Relaxed structures: SrCd

In SrCd, every Cd atom was replaced by Li or Na. Each began in the structure of SrCd, and the atoms and the lattice relaxed within its symmetry.

SrCd (Pm-3m), relaxed in PBE+SOC (SIESTA):
{"group": "Pm-3m", "cell": {"a": 4.032}, "sites": [["Cd", "1a", 0, 0, 0], ["Sr", "1b", 0.5, 0.5, 0.5]]}

SrLi (Pm-3m), relaxed in PBEsol (our DFT code):
{"group": "Pm-3m", "cell": {"a": 4.184}, "sites": [["Li", "1a", 0, 0, 0], ["Sr", "1b", 0.5, 0.5, 0.5]]}

SrLi (Pm-3m), relaxed in PBEsol+D3(BJ) (VASP):
{"group": "Pm-3m", "cell": {"a": 4.084}, "sites": [["Li", "1a", 0, 0, 0], ["Sr", "1b", 0.5, 0.5, 0.5]]}

SrLi (Pm-3m), relaxed in r2SCAN (our DFT code):
{"group": "Pm-3m", "cell": {"a": 4.272}, "sites": [["Li", "1a", 0, 0, 0], ["Sr", "1b", 0.5, 0.5, 0.5]]}

SrLi (Pm-3m), relaxed in PBE+SOC (SIESTA):
{"group": "Pm-3m", "cell": {"a": 4.192}, "sites": [["Li", "1a", 0, 0, 0], ["Sr", "1b", 0.5, 0.5, 0.5]]}

SrNa (Pm-3m), relaxed in PBEsol (our DFT code):
{"group": "Pm-3m", "cell": {"a": 4.454}, "sites": [["Na", "1a", 0, 0, 0], ["Sr", "1b", 0.5, 0.5, 0.5]]}

SrNa (Pm-3m), relaxed in PBEsol+D3(BJ) (VASP):
{"group": "Pm-3m", "cell": {"a": 4.356}, "sites": [["Na", "1a", 0, 0, 0], ["Sr", "1b", 0.5, 0.5, 0.5]]}

SrNa (Pm-3m), relaxed in r2SCAN (our DFT code):
{"group": "Pm-3m", "cell": {"a": 4.541}, "sites": [["Na", "1a", 0, 0, 0], ["Sr", "1b", 0.5, 0.5, 0.5]]}

SrNa (Pm-3m), relaxed in PBE+SOC (SIESTA):
{"group": "Pm-3m", "cell": {"a": 4.459}, "sites": [["Na", "1a", 0, 0, 0], ["Sr", "1b", 0.5, 0.5, 0.5]]}
